Relaxed structures: PbCd3S4

In PbCd3S4, a fraction x of the S atoms was replaced by Se. Every composition used one cell of 8 atoms with 4 of these sites, and the atoms and the lattice relaxed.

PbCd3S4 (Cm), relaxed in PBEsol (our DFT code):
{"group": "Cm", "cell": {"a": 14.682, "b": 4.219, "c": 6.809, "beta": 107.41}, "sites": [["Cd", "2a", 0.0189, 0.5, 0.1945], ["Cd", "2a", 0.2278, 0, 0.561], ["Cd", "2a", 0.2706, 0.5, 0.0631], ["Pb", "2a", 0.471, 0.5, 0.7349], ["S", "2a", 0.0463, 0, 0.4085], ["S", "2a", 0.0915, 0.5, 0.9022], ["S", "2a", 0.2828, 0.5, 0.4342], ["S", "2a", 0.337, 0, 0.9477]]}

PbCd3S4 (Cm), relaxed in N12 (VASP):
{"group": "Cm", "cell": {"a": 14.993, "b": 4.214, "c": 6.923, "beta": 109.08}, "sites": [["Cd", "2a", 0.0126, 0.5, 0.1896], ["Cd", "2a", 0.2317, 0, 0.5585], ["Cd", "2a", 0.2678, 0.5, 0.0667], ["Pb", "2a", 0.4778, 0.5, 0.7215], ["S", "2a", 0.0505, 0, 0.4065], ["S", "2a", 0.0893, 0.5, 0.9146], ["S", "2a", 0.2842, 0.5, 0.4356], ["S", "2a", 0.332, 0, 0.9529]]}

PbCd3SeS3 (Cm), relaxed in PBEsol (our DFT code):
{"group": "Cm", "cell": {"a": 14.889, "b": 4.259, "c": 6.923, "beta": 108.19}, "sites": [["Cd", "2a", 0.0113, 0.5, 0.1838], ["Cd", "2a", 0.2362, 0, 0.5562], ["Cd", "2a", 0.2673, 0.5, 0.0602], ["Pb", "2a", 0.4717, 0.5, 0.7443], ["S", "2a", 0.0893, 0.5, 0.9079], ["S", "2a", 0.2893, 0.5, 0.4318], ["S", "2a", 0.3321, 0, 0.9463], ["Se", "2a", 0.0489, 0, 0.4155]]}

PbCd3SeS3 (Cm), relaxed in HSE06 (our DFT code):
{"group": "Cm", "cell": {"a": 15.274, "b": 4.304, "c": 7.062, "beta": 109.38}, "sites": [["Cd", "2a", 0.0066, 0.5, 0.1775], ["Cd", "2a", 0.239, 0, 0.56], ["Cd", "2a", 0.2651, 0.5, 0.0663], ["Pb", "2a", 0.4784, 0.5, 0.7296], ["S", "2a", 0.0878, 0.5, 0.9145], ["S", "2a", 0.2889, 0.5, 0.4359], ["S", "2a", 0.3281, 0, 0.9529], ["Se", "2a", 0.052, 0, 0.4093]]}

PbCd3Se2S2 (Cm), relaxed in r2SCAN (our DFT code):
{"group": "Cm", "cell": {"a": 15.37, "b": 4.327, "c": 7.129, "beta": 108.91}, "sites": [["Cd", "2a", 0.0134, 0.5, 0.1875], ["Cd", "2a", 0.2361, 0, 0.548], ["Cd", "2a", 0.2617, 0.5, 0.0669], ["Pb", "2a", 0.4762, 0.5, 0.7336], ["S", "2a", 0.0868, 0.5, 0.9146], ["S", "2a", 0.2888, 0.5, 0.4331], ["Se", "2a", 0.0519, 0, 0.4144], ["Se", "2a", 0.3311, 0, 0.9478]]}

PbCd3Se2S2 (Cm), relaxed in PBEsol (our DFT code):
{"group": "Cm", "cell": {"a": 15.123, "b": 4.279, "c": 7.041, "beta": 108.36}, "sites": [["Cd", "2a", 0.0154, 0.5, 0.1924], ["Cd", "2a", 0.235, 0, 0.5429], ["Cd", "2a", 0.2621, 0.5, 0.0622], ["Pb", "2a", 0.4722, 0.5, 0.7428], ["S", "2a", 0.087, 0.5, 0.9137], ["S", "2a", 0.2903, 0.5, 0.4297], ["Se", "2a", 0.0507, 0, 0.4198], ["Se", "2a", 0.3332, 0, 0.9424]]}

PbCd3Se2S2 (Cm), relaxed in N12 (VASP):
{"group": "Cm", "cell": {"a": 15.41, "b": 4.295, "c": 7.14, "beta": 109.75}, "sites": [["Cd", "2a", 0.0107, 0.5, 0.1844], ["Cd", "2a", 0.238, 0, 0.5472], ["Cd", "2a", 0.2604, 0.5, 0.0697], ["Pb", "2a", 0.4791, 0.5, 0.7282], ["S", "2a", 0.0857, 0.5, 0.9196], ["S", "2a", 0.2898, 0.5, 0.4346], ["Se", "2a", 0.054, 0, 0.4129], ["Se", "2a", 0.3283, 0, 0.9495]]}

PbCd3Se2S2 (Cm), relaxed in HSE06 (our DFT code):
{"group": "Cm", "cell": {"a": 15.515, "b": 4.331, "c": 7.183, "beta": 109.74}, "sites": [["Cd", "2a", 0.0111, 0.5, 0.1847], ["Cd", "2a", 0.2379, 0, 0.549], ["Cd", "2a", 0.2604, 0.5, 0.0693], ["Pb", "2a", 0.4793, 0.5, 0.7269], ["S", "2a", 0.0855, 0.5, 0.9181], ["S", "2a", 0.2893, 0.5, 0.4348], ["Se", "2a", 0.0539, 0, 0.4125], ["Se", "2a", 0.3287, 0, 0.9507]]}

PbCd3Se2S2 (Cm), relaxed in LDA (SIESTA):
{"group": "Cm", "cell": {"a": 14.908, "b": 4.266, "c": 6.943, "beta": 107.73}, "sites": [["Cd", "2a", 0.02, 0.5, 0.1902], ["Cd", "2a", 0.2323, 0, 0.5468], ["Cd", "2a", 0.2638, 0.5, 0.0658], ["Pb", "2a", 0.4694, 0.5, 0.7462], ["S", "2a", 0.0891, 0.5, 0.904], ["S", "2a", 0.2883, 0.5, 0.4332], ["Se", "2a", 0.0478, 0, 0.4163], ["Se", "2a", 0.3354, 0, 0.9435]]}

PbCd3Se3S (Cm), relaxed in PBEsol (our DFT code):
{"group": "Cm", "cell": {"a": 15.172, "b": 4.336, "c": 7.103, "beta": 107.93}, "sites": [["Cd", "2a", 0.0168, 0.5, 0.1971], ["Cd", "2a", 0.2312, 0, 0.5475], ["Cd", "2a", 0.2612, 0.5, 0.047], ["Pb", "2a", 0.4744, 0.5, 0.7506], ["S", "2a", 0.0868, 0.5, 0.9167], ["Se", "2a", 0.0482, 0, 0.4199], ["Se", "2a", 0.2928, 0.5, 0.4273], ["Se", "2a", 0.3346, 0, 0.94]]}

PbCd3Se3S (Cm), relaxed in HSE06 (our DFT code):
{"group": "Cm", "cell": {"a": 15.594, "b": 4.401, "c": 7.264, "beta": 109.71}, "sites": [["Cd", "2a", 0.0118, 0.5, 0.1863], ["Cd", "2a", 0.2347, 0, 0.5552], ["Cd", "2a", 0.2595, 0.5, 0.0577], ["Pb", "2a", 0.4829, 0.5, 0.7308], ["S", "2a", 0.0854, 0.5, 0.9205], ["Se", "2a", 0.0517, 0, 0.4097], ["Se", "2a", 0.2913, 0.5, 0.435], ["Se", "2a", 0.3287, 0, 0.9508]]}

PbCd3Se4 (Cm), relaxed in r2SCAN (our DFT code):
{"group": "Cm", "cell": {"a": 15.569, "b": 4.418, "c": 7.185, "beta": 107.62}, "sites": [["Cd", "2a", 0.0155, 0.5, 0.191], ["Cd", "2a", 0.2278, 0, 0.5577], ["Cd", "2a", 0.2698, 0.5, 0.0643], ["Pb", "2a", 0.4735, 0.5, 0.7336], ["Se", "2a", 0.0471, 0, 0.4098], ["Se", "2a", 0.0911, 0.5, 0.9057], ["Se", "2a", 0.286, 0.5, 0.4366], ["Se", "2a", 0.3353, 0, 0.9474]]}

PbCd3Se4 (Cm), relaxed in PBEsol (our DFT code):
{"group": "Cm", "cell": {"a": 15.31, "b": 4.37, "c": 7.081, "beta": 106.93}, "sites": [["Cd", "2a", 0.0182, 0.5, 0.196], ["Cd", "2a", 0.2258, 0, 0.5529], ["Cd", "2a", 0.2706, 0.5, 0.0594], ["Pb", "2a", 0.4692, 0.5, 0.745], ["Se", "2a", 0.0452, 0, 0.4149], ["Se", "2a", 0.0915, 0.5, 0.9029], ["Se", "2a", 0.2877, 0.5, 0.4341], ["Se", "2a", 0.3379, 0, 0.9408]]}
